Computed properties of TaCrGe (P-62m)

The starting structure is a calculated one from the Open Quantum Materials Database.

Method
PBEsol: plane-wave DFT (our DFT code), gave the structure
HSE06: hybrid DFT (our DFT code), relaxed for itself
PET-OMat-S: machine-learned potential, relaxed for itself

Computing times, on virtual CPUs of a shared AMD EPYC server
Method | k-points | One run
PBEsol (our DFT code) | 6×6×10 | 38 s on 1 CPU
MS-B86bl (VASP) | 6×6×10 | not given
r2SCAN (GPAW) | 6×6×10 | not given
HSE06 (our DFT code) | 6×6×10 | 62 s on 8 CPUs
PET-OMat-S | n/a | under 1 s on 1 CPU
PBEsol+DMFT (w2dynamics) | 12×8×8 | not given
One run is the wall time to compute the 9-atom cell from scratch, at fixed geometry with those k-points, plus any analysis of its bands, orbitals and charges, which differs between methods. DMFT's k-points and times are for primitive cells, which can have fewer atoms, and one run covers its bands and all the iterations of its loop.

The properties listed below are for a state with no moment on Cr. HSE06 tends to make a metal's bands too wide and its moments too large, so a GGA is often nearer to measurement. The density of states is a broadened average over interpolated bands, and can be 20% or more from the value at the Fermi level itself.

Structure
The crystal is hexagonal (P-62m). Its primitive cell in JSON:
{"lattice_angstrom": [[6.6937, 0.0, 0.0], [-3.3469, 5.7969, 0.0], [0.0, 0.0, 3.3015]], "species": ["Cr", "Cr", "Cr", "Ge", "Ge", "Ge", "Ta", "Ta", "Ta"], "fractional": [[0.7425, 0.0, 0.5], [0.2575, 0.2575, 0.5], [0.0, 0.7425, 0.5], [0.0, 0.0, 0.0], [0.3333, 0.6667, 0.5], [0.6667, 0.3333, 0.5], [0.4018, 0.0, 0.0], [0.5982, 0.5982, 0.0], [0.0, 0.4018, 0.0]]}

Properties
Property | Method and value
Formation energy (eV/atom) | PBEsol gives −0.285, HSE06 gives 0.021, PET-OMat-S gives −0.235
Volume per atom (Å³) | PBEsol gives 14.23, HSE06 gives 14.31, PET-OMat-S gives 14.71
Bulk modulus (GPa) | PET-OMat-S gives 208
Density of states at E_F (states/eV per atom) | PBEsol gives 0.56, HSE06 gives 0.42

It has no band gap in PBEsol, and the states at the Fermi level are mainly Cr d. It has none in HSE06 either. Dynamical mean-field theory (PBEsol+DMFT in w2dynamics; U = 4.5 eV and J = 0.7 eV on Cr d) describes the paramagnet at 600 K. Such results depend on U and J. The paramagnet is a Fermi liquid. It has a mass enhancement of 1.3 and no large unscreened d moment.

Stability
At 0 K, PET-OMat-S finds no imaginary vibration in a supercell of 18 atoms.